Relaxed structures: Fe5Ni6Si

One point defect at a time was put into Fe5Ni6Si: Fe vacancy (next to 3 Fe, 8 Ni and 1 Si); Ni vacancy (next to 6 Fe, 4 Ni and 2 Si); Ni vacancy (next to 7 Fe, 4 Ni and 1 Si). The perfect cell has 24 atoms. Its lattice was held, and the atoms relaxed.

Fe5Ni6Si (C2/m), spin-polarized, relaxed in PBEsol:
{"group": "C2/m", "cell": {"a": 12.104, "b": 4.926, "c": 4.3, "beta": 90.77}, "sites": [["Fe", "2a", 0, 0, 0], ["Fe", "4i", 0.1684, 0, 0.3366], ["Fe", "4i", 0.1689, 0.5, 0.334], ["Ni", "4h", 0, 0.25, 0.5], ["Ni", "8j", 0.1657, 0.25, 0.836], ["Si", "2b", 0, 0.5, 0]]}

A neutral Fe vacancy (next to 3 Fe, 8 Ni and 1 Si) in Fe5Ni6Si (C2/m), 24-atom cell, spin-polarized, relaxed in PBEsol:
23
Lattice="6.0522 -2.4629 -0.0034 -0.055 4.9259 4.2996 -0.055 -4.9259 4.2996" pbc="T T T"
Fe 0.023 -0.016 0.015
Ni 4.057 -1.23 0.687
Fe 2.015 -2.457 1.432
Fe 2.086 -0.002 1.501
Ni 6.019 -3.694 2.147
Ni -0.025 1.238 2.154
Fe 3.964 -2.416 2.835
Ni 1.963 -3.695 3.602
Ni 1.947 -1.234 3.608
Ni 1.952 1.235 3.605
Si -0.053 -2.46 4.31
Fe 5.988 -2.45 4.294
Si 5.942 -0.005 4.252
Ni 3.996 -3.695 4.989
Ni 3.982 -1.218 4.985
Ni 3.986 1.219 4.982
Fe 1.984 -2.471 5.743
Fe 1.953 -0.002 5.739
Ni 5.961 -3.706 6.46
Ni 5.96 -1.23 6.455
Fe 3.921 -2.505 7.145
Fe 3.909 0.006 7.148
Ni 1.913 -1.232 7.897

A neutral Fe vacancy (next to 3 Fe, 8 Ni and 1 Si) in Fe5Ni6Si (C2/m), 24-atom cell, spin-polarized, relaxed in r2SCAN:
23
Lattice="6.1202 -2.5351 0.1044 0.021 5.0702 4.3 0.021 -5.0702 4.3" pbc="T T T"
Ni 4.141 -1.266 0.717
Fe 2.091 -2.542 1.494
Fe 2.211 0.008 1.592
Ni 0.014 -1.273 2.136
Ni 0.025 1.277 2.139
Fe 4.052 -2.462 2.883
Ni 2.014 -3.802 3.681
Ni 2.007 -1.282 3.661
Ni 2.008 1.282 3.667
Fe 0.02 0.01 4.296
Si 6.132 -5.065 4.412
Si 6.096 -0.009 4.367
Fe 6.137 2.522 4.398
Ni 4.159 -3.799 5.016
Ni 4.14 -1.249 5.033
Ni 4.14 1.248 5.031
Fe 2.123 -2.53 5.791
Fe 2.076 -0.013 5.801
Ni 6.128 -3.834 6.571
Ni 6.13 -1.25 6.566
Fe 4.068 -2.598 7.189
Fe 4.051 0.009 7.198
Ni 2.035 -1.271 7.984

A neutral Ni vacancy (next to 6 Fe, 4 Ni and 2 Si) in Fe5Ni6Si (C2/m), 24-atom cell, spin-polarized, relaxed in PBEsol:
23
Lattice="6.0522 -2.4629 -0.0034 -0.055 4.9259 4.2996 -0.055 -4.9259 4.2996" pbc="T T T"
Fe 6.039 -2.448 0.025
Ni 4.054 -1.221 0.709
Fe 2.032 -2.467 1.437
Fe 2.005 0.005 1.47
Ni -0.023 -1.237 2.151
Fe 4 -2.461 2.83
Fe 4.003 -0.006 2.852
Ni 1.945 -3.688 3.614
Ni 1.972 -1.226 3.589
Ni 1.947 1.234 3.583
Si 5.986 -4.92 4.306
Fe -0.042 0.012 4.272
Si -0.044 2.456 4.286
Ni 3.979 -3.693 5.004
Ni 3.994 -1.232 4.987
Ni 3.985 1.235 5.003
Fe 1.939 -2.466 5.745
Fe 1.966 -0.004 5.743
Ni 5.966 -3.723 6.443
Ni -0.083 1.219 6.45
Fe 3.914 -2.463 7.15
Fe 3.91 0.001 7.159
Ni 1.893 -1.231 7.896

A neutral Ni vacancy (next to 6 Fe, 4 Ni and 2 Si) in Fe5Ni6Si (C2/m), 24-atom cell, spin-polarized, relaxed in r2SCAN:
23
Lattice="6.1202 -2.5351 0.1044 0.021 5.0702 4.3 0.021 -5.0702 4.3" pbc="T T T"
Fe 6.089 -2.505 0.155
Ni 4.112 -1.246 0.738
Fe 2.113 -2.552 1.501
Fe 2.058 0.011 1.541
Ni 0.023 -1.34 2.146
Fe 4.108 -2.541 2.872
Fe 4.099 -0.005 2.889
Ni 2.047 -1.276 3.647
Ni 1.989 -3.791 3.693
Ni 2.024 1.283 3.663
Fe 0.055 0.013 4.256
Si 0.041 2.538 4.302
Si 6.119 -5.049 4.401
Ni 4.137 -3.799 5.048
Ni 4.177 -1.261 5.011
Ni 4.154 1.261 5.042
Fe 2.055 -2.529 5.805
Fe 2.11 -0.011 5.8
Ni 0.031 1.25 6.453
Ni 6.139 -3.823 6.558
Fe 4.055 -2.52 7.191
Fe 4.053 0.003 7.213
Ni 2.007 -1.265 7.972

A neutral Ni vacancy (next to 7 Fe, 4 Ni and 1 Si) in Fe5Ni6Si (C2/m), 24-atom cell, spin-polarized, relaxed in PBEsol:
23
Lattice="6.0522 -2.4629 -0.0034 -0.055 4.9259 4.2996 -0.055 -4.9259 4.2996" pbc="T T T"
Ni 4.017 -1.236 0.71
Fe 2.013 0.01 1.488
Ni -0.016 -1.22 2.163
Ni 6.023 -1.205 2.16
Fe 3.978 -2.47 2.848
Fe 3.94 0.008 2.886
Ni 1.967 -3.704 3.588
Ni 1.958 -1.25 3.597
Fe 5.995 -7.357 4.302
Si 5.991 -4.906 4.293
Fe -0.001 0.051 4.27
Si -0.054 2.483 4.284
Ni 3.994 -3.698 5.001
Ni 3.976 -1.25 5.006
Ni 4 1.214 5.003
Fe 1.988 -0.008 5.712
Fe 1.977 2.432 5.678
Fe 1.96 -2.487 5.765
Ni -0.082 -1.218 6.442
Ni -0.075 1.233 6.428
Fe 3.883 -2.487 7.179
Fe 3.921 -0.019 7.16
Ni 1.887 -1.241 7.896

A neutral Ni vacancy (next to 7 Fe, 4 Ni and 1 Si) in Fe5Ni6Si (C2/m), 24-atom cell, spin-polarized, relaxed in r2SCAN:
23
Lattice="6.1202 -2.5351 0.1044 0.021 5.0702 4.3 0.021 -5.0702 4.3" pbc="T T T"
Ni 4.092 -1.25 0.789
Fe 2.044 0.013 1.543
Ni 0.03 -1.282 2.15
Ni 6.111 -1.232 2.262
Fe 4.066 -2.558 2.927
Fe 4.005 0.003 2.975
Ni 2.025 -3.806 3.639
Ni 2.021 -1.328 3.648
Fe 0.067 0.027 4.248
Si 0.025 2.548 4.261
Fe 6.137 -7.564 4.394
Si 6.128 -5.053 4.401
Ni 4.105 -3.807 5.103
Ni 4.138 -1.285 5.072
Ni 4.188 1.249 5.076
Fe 2.136 -0.003 5.739
Fe 2.131 2.506 5.7
Fe 2.088 -2.537 5.819
Ni 0.069 1.282 6.378
Ni 6.142 -3.8 6.541
Fe 4.087 -0.023 7.245
Fe 4.063 -2.533 7.263
Ni 2.024 -1.256 7.951
